Relaxed structures: KNaCo4Se4

Biaxial strain was applied to KNaCo4Se4 in the (001) plane. Positive strain is tensile. Indices refer to the conventional cell of the ordered crystal (C2/m). On the tetragonal axes of the simpler crystal in which Na and K aren't told apart, (001) is of the type {101}. The atoms and the rest of the lattice relaxed, so that the only stress is the imposed one.

KNaCo4Se4 (C2/m), -1.5% biaxial strain in the (001) plane, spin-polarized, relaxed in PBE (VASP):
{"group": "C2/m", "cell": {"a": 13.226, "b": 3.806, "c": 7.769, "beta": 105.47}, "sites": [["Co", "4i", 0.246, 0.5, 0.6246], ["Co", "4i", 0.2486, 0, 0.8764], ["K", "2c", 0, 0, 0.5], ["Na", "2a", 0, 0, 0], ["Se", "4i", 0.1427, 0.5, 0.8304], ["Se", "4i", 0.1477, 0.5, 0.3234]]}

KNaCo4Se4 (C2/m), -0.75% biaxial strain in the (001) plane, spin-polarized, relaxed in PBE (VASP):
{"group": "C2/m", "cell": {"a": 13.328, "b": 3.835, "c": 7.743, "beta": 105.79}, "sites": [["Co", "4i", 0.2468, 0.5, 0.625], ["Co", "4i", 0.2478, 0, 0.8758], ["K", "2c", 0, 0, 0.5], ["Na", "2a", 0, 0, 0], ["Se", "4i", 0.1436, 0.5, 0.8296], ["Se", "4i", 0.1481, 0.5, 0.3225]]}

KNaCo4Se4 (C2/m), +0.75% biaxial strain in the (001) plane, spin-polarized, relaxed in PBE (VASP):
{"group": "C2/m", "cell": {"a": 13.53, "b": 3.893, "c": 7.691, "beta": 106.52}, "sites": [["Co", "4i", 0.2466, 0, 0.8746], ["Co", "4i", 0.2485, 0.5, 0.6259], ["K", "2c", 0, 0, 0.5], ["Na", "2a", 0, 0, 0], ["Se", "4i", 0.1455, 0.5, 0.8275], ["Se", "4i", 0.1488, 0.5, 0.3204]]}

KNaCo4Se4 (C2/m), +1.5% biaxial strain in the (001) plane, spin-polarized, relaxed in PBE (VASP):
{"group": "C2/m", "cell": {"a": 13.63, "b": 3.922, "c": 7.668, "beta": 106.92}, "sites": [["Co", "4i", 0.2461, 0, 0.874], ["Co", "4i", 0.2494, 0.5, 0.6263], ["K", "2c", 0, 0, 0.5], ["Na", "2a", 0, 0, 0], ["Se", "4i", 0.1465, 0.5, 0.8262], ["Se", "4i", 0.1492, 0.5, 0.3192]]}

KNaCo4Se4 (C2/m), +1.5% biaxial strain in the (001) plane, other dimensions held, spin-polarized, relaxed in PBE (VASP):
{"group": "C2/m", "cell": {"a": 13.63, "b": 3.922, "c": 7.725, "beta": 106.35}, "sites": [["Co", "4i", 0.2465, 0, 0.8746], ["Co", "4i", 0.2488, 0.5, 0.626], ["K", "2c", 0, 0, 0.5], ["Na", "2a", 0, 0, 0], ["Se", "4i", 0.1467, 0.5, 0.8282], ["Se", "4i", 0.1502, 0.5, 0.3215]]}
